Relaxed structures: Hf2CoNi2Si4

Hydrostatic pressure was applied to Hf2CoNi2Si4. The atoms and the lattice relaxed at each pressure.

Hf2CoNi2Si4 (Imm2), unstable to distortion according to a learned potential, relaxed in SCAN (VASP):
{"group": "Imm2", "cell": {"a": 3.821, "b": 6.386, "c": 11.101}, "sites": [["Co", "2a", 0, 0, 0.6743], ["Hf", "4d", 0, 0.2518, 0.495], ["Ni", "2a", 0, 0, 0.0629], ["Ni", "2a", 0, 0, 0.2927], ["Si", "4d", 0, 0.2874, 0.815], ["Si", "4d", 0, 0.3037, 0.175]]}

Hf2CoNi2Si4 (Imm2), at 2.5 GPa, relaxed in PBE (VASP):
{"group": "Imm2", "cell": {"a": 3.864, "b": 6.476, "c": 10.979}, "sites": [["Co", "2a", 0, 0, 0.6786], ["Hf", "4d", 0, 0.2525, 0.494], ["Ni", "2a", 0, 0, 0.0612], ["Ni", "2a", 0, 0, 0.2911], ["Si", "4d", 0, 0.2928, 0.8152], ["Si", "4d", 0, 0.3064, 0.1754]]}

Hf2CoNi2Si4 (Imm2), at 2.5 GPa, relaxed in SCAN (VASP):
{"group": "Imm2", "cell": {"a": 3.819, "b": 6.355, "c": 10.96}, "sites": [["Co", "2a", 0, 0, 0.6752], ["Hf", "4d", 0, 0.2525, 0.4948], ["Ni", "2a", 0, 0, 0.0616], ["Ni", "2a", 0, 0, 0.2928], ["Si", "4d", 0, 0.2879, 0.8152], ["Si", "4d", 0, 0.3044, 0.1752]]}

Hf2CoNi2Si4 (Imm2), at 5 GPa, relaxed in PBE (VASP):
{"group": "Imm2", "cell": {"a": 3.859, "b": 6.457, "c": 10.823}, "sites": [["Co", "2a", 0, 0, 0.6805], ["Hf", "4d", 0, 0.2534, 0.4936], ["Ni", "2a", 0, 0, 0.06], ["Ni", "2a", 0, 0, 0.2903], ["Si", "4d", 0, 0.2948, 0.8152], ["Si", "4d", 0, 0.3073, 0.1757]]}

Hf2CoNi2Si4 (Imm2), at 5 GPa, relaxed in SCAN (VASP):
{"group": "Imm2", "cell": {"a": 3.814, "b": 6.324, "c": 10.848}, "sites": [["Co", "2a", 0, 0, 0.6758], ["Hf", "4d", 0, 0.2531, 0.4945], ["Ni", "2a", 0, 0, 0.0604], ["Ni", "2a", 0, 0, 0.2931], ["Si", "4d", 0, 0.2882, 0.8154], ["Si", "4d", 0, 0.3049, 0.1754]]}

Hf2CoNi2Si4 (Imm2), at 10 GPa, relaxed in PBE (VASP):
{"group": "Imm2", "cell": {"a": 3.911, "b": 6.776, "c": 9.416}, "sites": [["Co", "2b", 0, 0.5, 0.2689], ["Hf", "4d", 0, 0.2408, 0.5027], ["Ni", "2b", 0, 0.5, 0.7314], ["Ni", "2b", 0, 0.5, 0.9917], ["Si", "4d", 0, 0.1799, 0.8179], ["Si", "4d", 0, 0.1827, 0.1834]]}

Hf2CoNi2Si4 (Imm2), at 10 GPa, relaxed in SCAN (VASP):
{"group": "Imm2", "cell": {"a": 3.884, "b": 6.633, "c": 9.39}, "sites": [["Co", "2b", 0, 0.5, 0.2715], ["Hf", "4d", 0, 0.2403, 0.5034], ["Ni", "2b", 0, 0.5, 0.7298], ["Ni", "2b", 0, 0.5, 0.989], ["Si", "4d", 0, 0.1817, 0.8195], ["Si", "4d", 0, 0.184, 0.182]]}
